Relaxed structures: ScAuSnS2Se

In ScAuSnS2Se, one Se atom in 6 was replaced by Cl, As or Br. All runs used one cell of 36 atoms, in which the atoms and the lattice relaxed.

ScAuSnS2Se (Cmcm), relaxed in r2SCAN:
{"group": "Cmcm", "cell": {"a": 3.887, "b": 14.211, "c": 10.224}, "sites": [["Au", "4c", 0, 0.3446, 0.25], ["S", "8f", 0, 0.3767, 0.0242], ["Sc", "4a", 0, 0, 0], ["Se", "4c", 0, 0.0528, 0.25], ["Sn", "4c", 0, 0.3091, 0.75]]}

ScAuSnS2Se (Cmcm), relaxed in PBEsol:
{"group": "Cmcm", "cell": {"a": 3.851, "b": 13.985, "c": 10.115}, "sites": [["Au", "4c", 0, 0.3462, 0.25], ["S", "8f", 0, 0.3754, 0.0222], ["Sc", "4a", 0, 0, 0], ["Se", "4c", 0, 0.0516, 0.25], ["Sn", "4c", 0, 0.3065, 0.75]]}

ScAuSnS2Se (Cmcm), relaxed in r2SCAN+D3(BJ)-ATM:
{"group": "Cmcm", "cell": {"a": 3.865, "b": 14.071, "c": 10.195}, "sites": [["Au", "4c", 0, 0.3443, 0.25], ["S", "8f", 0, 0.3754, 0.0233], ["Sc", "4a", 0, 0, 0], ["Se", "4c", 0, 0.0516, 0.25], ["Sn", "4c", 0, 0.3087, 0.75]]}

ScAuSnS2Se (Cmcm), relaxed in HISS:
{"group": "Cmcm", "cell": {"a": 3.86, "b": 14.315, "c": 10.213}, "sites": [["Au", "4c", 0, 0.3524, 0.25], ["S", "8f", 0, 0.3786, 0.024], ["Sc", "4a", 0, 0, 0], ["Se", "4c", 0, 0.0554, 0.25], ["Sn", "4c", 0, 0.3109, 0.75]]}

Cl substituting for Se in ScAuSnS2Se (Cmcm), 1 in 6, relaxed in r2SCAN:
{"group": "Amm2", "cell": {"a": 10.163, "b": 11.567, "c": 14.32}, "sites": [["Au", "2a", 0, 0, 0.6773], ["Au", "2b", 0.5, 0, 0.9929], ["Au", "4d", 0, 0.1604, 0.1788], ["Au", "4e", 0.5, 0.1669, 0.4927], ["Cl", "2b", 0.5, 0, 0.2959], ["S", "4c", 0.2267, 0, 0.7092], ["S", "4c", 0.2729, 0, 0.9552], ["S", "8f", 0.2287, 0.1643, 0.2099], ["S", "8f", 0.2725, 0.1663, 0.456], ["Sc", "4c", 0.2501, 0, 0.3345], ["Sc", "8f", 0.2511, 0.1665, 0.833], ["Se", "2a", 0, 0, 0.3873], ["Se", "4d", 0, 0.1678, 0.884], ["Se", "4e", 0.5, 0.1701, 0.7817], ["Sn", "2a", 0, 0, 0.0202], ["Sn", "2b", 0.5, 0, 0.6429], ["Sn", "4d", 0, 0.1684, 0.5241], ["Sn", "4e", 0.5, 0.1724, 0.134]]}

Cl substituting for Se in ScAuSnS2Se (Cmcm), 1 in 6, relaxed in PBEsol:
{"group": "Amm2", "cell": {"a": 10.053, "b": 11.444, "c": 14.05}, "sites": [["Au", "2a", 0, 0, 0.6802], ["Au", "2b", 0.5, 0, 0.9845], ["Au", "4d", 0, 0.1532, 0.1813], ["Au", "4e", 0.5, 0.173, 0.4879], ["Cl", "2b", 0.5, 0, 0.2995], ["S", "4c", 0.2302, 0, 0.7062], ["S", "4c", 0.2703, 0, 0.9551], ["S", "8f", 0.2317, 0.1625, 0.2093], ["S", "8f", 0.271, 0.1684, 0.4594], ["Sc", "4c", 0.2474, 0, 0.3352], ["Sc", "8f", 0.2502, 0.1661, 0.8315], ["Se", "2a", 0, 0, 0.392], ["Se", "4d", 0, 0.1701, 0.8804], ["Se", "4e", 0.5, 0.1718, 0.7794], ["Sn", "2a", 0, 0, 0.0212], ["Sn", "2b", 0.5, 0, 0.6377], ["Sn", "4d", 0, 0.172, 0.5331], ["Sn", "4e", 0.5, 0.1657, 0.1336]]}

Cl substituting for Se in ScAuSnS2Se (Cmcm), 1 in 6, relaxed in r2SCAN+D3(BJ)-ATM:
{"group": "Amm2", "cell": {"a": 10.138, "b": 11.498, "c": 14.19}, "sites": [["Au", "2a", 0, 0, 0.677], ["Au", "2b", 0.5, 0, 0.9931], ["Au", "4d", 0, 0.1603, 0.1782], ["Au", "4e", 0.5, 0.1667, 0.4924], ["Cl", "2b", 0.5, 0, 0.2964], ["S", "4c", 0.2276, 0, 0.708], ["S", "4c", 0.2721, 0, 0.9564], ["S", "8f", 0.2296, 0.1643, 0.2087], ["S", "8f", 0.2716, 0.1663, 0.4573], ["Sc", "4c", 0.2499, 0, 0.3344], ["Sc", "8f", 0.251, 0.1666, 0.833], ["Se", "2a", 0, 0, 0.3865], ["Se", "4d", 0, 0.1679, 0.8827], ["Se", "4e", 0.5, 0.1703, 0.783], ["Sn", "2a", 0, 0, 0.0204], ["Sn", "2b", 0.5, 0, 0.6427], ["Sn", "4d", 0, 0.1686, 0.5249], ["Sn", "4e", 0.5, 0.1721, 0.1342]]}

Cl substituting for Se in ScAuSnS2Se (Cmcm), 1 in 6, relaxed in HSE06:
{"group": "Amm2", "cell": {"a": 10.169, "b": 11.518, "c": 14.399}, "sites": [["Au", "2a", 0, 0, 0.6839], ["Au", "2b", 0.5, 0, 0.9799], ["Au", "4d", 0, 0.1587, 0.1864], ["Au", "4e", 0.5, 0.1705, 0.4868], ["Cl", "2b", 0.5, 0, 0.2968], ["S", "4c", 0.2275, 0, 0.7102], ["S", "4c", 0.272, 0, 0.9531], ["S", "8f", 0.2295, 0.1636, 0.2116], ["S", "8f", 0.2728, 0.1673, 0.4553], ["Sc", "4c", 0.2501, 0, 0.335], ["Sc", "8f", 0.2511, 0.1665, 0.832], ["Se", "2a", 0, 0, 0.3912], ["Se", "4d", 0, 0.1677, 0.8858], ["Se", "4e", 0.5, 0.171, 0.778], ["Sn", "2a", 0, 0, 0.0207], ["Sn", "2b", 0.5, 0, 0.644], ["Sn", "4d", 0, 0.1695, 0.5252], ["Sn", "4e", 0.5, 0.1675, 0.1332]]}

As substituting for Se in ScAuSnS2Se (Cmcm), 1 in 6, spin-polarized, relaxed in r2SCAN:
{"group": "Amm2", "cell": {"a": 10.288, "b": 11.659, "c": 13.969}, "sites": [["As", "2b", 0.5, 0, 0.2825], ["Au", "2a", 0, 0, 0.6796], ["Au", "2b", 0.5, 0, 0.9865], ["Au", "4d", 0, 0.17, 0.1796], ["Au", "4e", 0.5, 0.1708, 0.4868], ["S", "4c", 0.2254, 0, 0.7084], ["S", "4c", 0.2745, 0, 0.9584], ["S", "8f", 0.2247, 0.1679, 0.2078], ["S", "8f", 0.2738, 0.1671, 0.4581], ["Sc", "4c", 0.2514, 0, 0.3321], ["Sc", "8f", 0.2502, 0.1671, 0.8334], ["Se", "2a", 0, 0, 0.3846], ["Se", "4d", 0, 0.1658, 0.8861], ["Se", "4e", 0.5, 0.1655, 0.78], ["Sn", "2a", 0, 0, 0.0272], ["Sn", "2b", 0.5, 0, 0.6388], ["Sn", "4d", 0, 0.166, 0.5244], ["Sn", "4e", 0.5, 0.1619, 0.146]]}

As substituting for Se in ScAuSnS2Se (Cmcm), 1 in 6, spin-polarized, relaxed in PBEsol:
{"group": "Amm2", "cell": {"a": 10.183, "b": 11.553, "c": 13.724}, "sites": [["As", "2b", 0.5, 0, 0.2857], ["Au", "2a", 0, 0, 0.6817], ["Au", "2b", 0.5, 0, 0.9845], ["Au", "4d", 0, 0.17, 0.1821], ["Au", "4e", 0.5, 0.1713, 0.4839], ["S", "4c", 0.2274, 0, 0.7068], ["S", "4c", 0.2725, 0, 0.9598], ["S", "8f", 0.2269, 0.1676, 0.2063], ["S", "8f", 0.2717, 0.167, 0.4596], ["Sc", "4c", 0.2503, 0, 0.332], ["Sc", "8f", 0.2503, 0.1672, 0.8334], ["Se", "2a", 0, 0, 0.3837], ["Se", "4d", 0, 0.1656, 0.8845], ["Se", "4e", 0.5, 0.165, 0.781], ["Sn", "2a", 0, 0, 0.0301], ["Sn", "2b", 0.5, 0, 0.6352], ["Sn", "4d", 0, 0.1664, 0.5273], ["Sn", "4e", 0.5, 0.1616, 0.1434]]}

As substituting for Se in ScAuSnS2Se (Cmcm), 1 in 6, spin-polarized, relaxed in r2SCAN+D3(BJ)-ATM:
{"group": "Amm2", "cell": {"a": 10.261, "b": 11.6, "c": 13.825}, "sites": [["As", "2b", 0.5, 0, 0.2838], ["Au", "2a", 0, 0, 0.6793], ["Au", "2b", 0.5, 0, 0.9867], ["Au", "4d", 0, 0.17, 0.1795], ["Au", "4e", 0.5, 0.1711, 0.4869], ["S", "4c", 0.2263, 0, 0.707], ["S", "4c", 0.2736, 0, 0.9598], ["S", "8f", 0.2256, 0.1679, 0.2064], ["S", "8f", 0.2728, 0.167, 0.4595], ["Sc", "4c", 0.2513, 0, 0.3322], ["Sc", "8f", 0.2502, 0.1671, 0.8334], ["Se", "2a", 0, 0, 0.3832], ["Se", "4d", 0, 0.1657, 0.8849], ["Se", "4e", 0.5, 0.1653, 0.7812], ["Sn", "2a", 0, 0, 0.0278], ["Sn", "2b", 0.5, 0, 0.6381], ["Sn", "4d", 0, 0.166, 0.5247], ["Sn", "4e", 0.5, 0.1619, 0.1456]]}

As substituting for Se in ScAuSnS2Se (Cmcm), 1 in 6, spin-polarized, relaxed in HISS:
{"group": "Amm2", "cell": {"a": 10.274, "b": 11.581, "c": 14.008}, "sites": [["As", "2b", 0.5, 0, 0.2815], ["Au", "2a", 0, 0, 0.6863], ["Au", "2b", 0.5, 0, 0.9804], ["Au", "4d", 0, 0.1704, 0.1862], ["Au", "4e", 0.5, 0.1687, 0.4792], ["S", "4c", 0.2259, 0, 0.7097], ["S", "4c", 0.2743, 0, 0.9573], ["S", "8f", 0.2251, 0.1681, 0.2089], ["S", "8f", 0.2735, 0.167, 0.4569], ["Sc", "4c", 0.2509, 0, 0.3322], ["Sc", "8f", 0.2497, 0.167, 0.8333], ["Se", "2a", 0, 0, 0.3859], ["Se", "4d", 0, 0.166, 0.8881], ["Se", "4e", 0.5, 0.1657, 0.7782], ["Sn", "2a", 0, 0, 0.026], ["Sn", "2b", 0.5, 0, 0.641], ["Sn", "4d", 0, 0.1657, 0.5231], ["Sn", "4e", 0.5, 0.1624, 0.1474]]}

As substituting for Se in ScAuSnS2Se (Cmcm), 1 in 6, spin-polarized, relaxed in HSE06:
{"group": "Amm2", "cell": {"a": 10.294, "b": 11.612, "c": 14.009}, "sites": [["As", "2b", 0.5, 0, 0.2836], ["Au", "2a", 0, 0, 0.686], ["Au", "2b", 0.5, 0, 0.9809], ["Au", "4d", 0, 0.1702, 0.1858], ["Au", "4e", 0.5, 0.1686, 0.4789], ["S", "4c", 0.2263, 0, 0.7093], ["S", "4c", 0.2739, 0, 0.9574], ["S", "8f", 0.2256, 0.168, 0.2086], ["S", "8f", 0.2731, 0.167, 0.4571], ["Sc", "4c", 0.2505, 0, 0.3321], ["Sc", "8f", 0.2497, 0.1671, 0.8332], ["Se", "2a", 0, 0, 0.3855], ["Se", "4d", 0, 0.166, 0.8871], ["Se", "4e", 0.5, 0.1655, 0.779], ["Sn", "2a", 0, 0, 0.0269], ["Sn", "2b", 0.5, 0, 0.6394], ["Sn", "4d", 0, 0.1659, 0.5244], ["Sn", "4e", 0.5, 0.1621, 0.1467]]}

Br substituting for Se in ScAuSnS2Se (Cmcm), 1 in 6, relaxed in r2SCAN:
{"group": "Amm2", "cell": {"a": 10.206, "b": 11.589, "c": 14.328}, "sites": [["Au", "2a", 0, 0, 0.6782], ["Au", "2b", 0.5, 0, 0.992], ["Au", "4d", 0, 0.1598, 0.1797], ["Au", "4e", 0.5, 0.1661, 0.4912], ["Br", "2b", 0.5, 0, 0.2943], ["S", "4c", 0.2261, 0, 0.7093], ["S", "4c", 0.2733, 0, 0.9548], ["S", "8f", 0.2276, 0.1645, 0.21], ["S", "8f", 0.2723, 0.1666, 0.4559], ["Sc", "4c", 0.2424, 0, 0.3345], ["Sc", "8f", 0.2511, 0.1665, 0.833], ["Se", "2a", 0, 0, 0.3914], ["Se", "4d", 0, 0.168, 0.8839], ["Se", "4e", 0.5, 0.1695, 0.781], ["Sn", "2a", 0, 0, 0.0195], ["Sn", "2b", 0.5, 0, 0.6427], ["Sn", "4d", 0, 0.1705, 0.5263], ["Sn", "4e", 0.5, 0.1739, 0.1324]]}

Br substituting for Se in ScAuSnS2Se (Cmcm), 1 in 6, relaxed in PBEsol:
{"group": "Amm2", "cell": {"a": 10.086, "b": 11.469, "c": 14.048}, "sites": [["Au", "2a", 0, 0, 0.6809], ["Au", "2b", 0.5, 0, 0.9831], ["Au", "4d", 0, 0.148, 0.1833], ["Au", "4e", 0.5, 0.1739, 0.4864], ["Br", "2b", 0.5, 0, 0.3013], ["S", "4c", 0.2296, 0, 0.7059], ["S", "4c", 0.2705, 0, 0.9545], ["S", "8f", 0.231, 0.1623, 0.2092], ["S", "8f", 0.2708, 0.169, 0.4593], ["Sc", "4c", 0.2379, 0, 0.3343], ["Sc", "8f", 0.2508, 0.1663, 0.8316], ["Se", "2a", 0, 0, 0.4], ["Se", "4d", 0, 0.1708, 0.8795], ["Se", "4e", 0.5, 0.171, 0.7775], ["Sn", "2a", 0, 0, 0.019], ["Sn", "2b", 0.5, 0, 0.6358], ["Sn", "4d", 0, 0.1759, 0.5364], ["Sn", "4e", 0.5, 0.166, 0.1321]]}

Br substituting for Se in ScAuSnS2Se (Cmcm), 1 in 6, relaxed in r2SCAN+D3(BJ)-ATM:
{"group": "Amm2", "cell": {"a": 10.179, "b": 11.521, "c": 14.199}, "sites": [["Au", "2a", 0, 0, 0.6778], ["Au", "2b", 0.5, 0, 0.9922], ["Au", "4d", 0, 0.1592, 0.1793], ["Au", "4e", 0.5, 0.1659, 0.4912], ["Br", "2b", 0.5, 0, 0.2952], ["S", "4c", 0.227, 0, 0.7081], ["S", "4c", 0.2724, 0, 0.9561], ["S", "8f", 0.2285, 0.1644, 0.2088], ["S", "8f", 0.2715, 0.1666, 0.4572], ["Sc", "4c", 0.2424, 0, 0.3345], ["Sc", "8f", 0.2512, 0.1666, 0.833], ["Se", "2a", 0, 0, 0.391], ["Se", "4d", 0, 0.1682, 0.8826], ["Se", "4e", 0.5, 0.1696, 0.7821], ["Sn", "2a", 0, 0, 0.0193], ["Sn", "2b", 0.5, 0, 0.6422], ["Sn", "4d", 0, 0.1708, 0.5269], ["Sn", "4e", 0.5, 0.1733, 0.1324]]}

Br substituting for Se in ScAuSnS2Se (Cmcm), 1 in 6, relaxed in HSE06:
{"group": "Amm2", "cell": {"a": 10.208, "b": 11.546, "c": 14.42}, "sites": [["Au", "2a", 0, 0, 0.6851], ["Au", "2b", 0.5, 0, 0.979], ["Au", "4d", 0, 0.1584, 0.1879], ["Au", "4e", 0.5, 0.169, 0.4845], ["Br", "2b", 0.5, 0, 0.2942], ["S", "4c", 0.2269, 0, 0.7105], ["S", "4c", 0.2724, 0, 0.9526], ["S", "8f", 0.2283, 0.1638, 0.212], ["S", "8f", 0.2726, 0.1675, 0.4551], ["Sc", "4c", 0.2423, 0, 0.3353], ["Sc", "8f", 0.2514, 0.1665, 0.832], ["Se", "2a", 0, 0, 0.3965], ["Se", "4d", 0, 0.1682, 0.8859], ["Se", "4e", 0.5, 0.1706, 0.7772], ["Sn", "2a", 0, 0, 0.0196], ["Sn", "2b", 0.5, 0, 0.6441], ["Sn", "4d", 0, 0.172, 0.5276], ["Sn", "4e", 0.5, 0.1692, 0.1308]]}
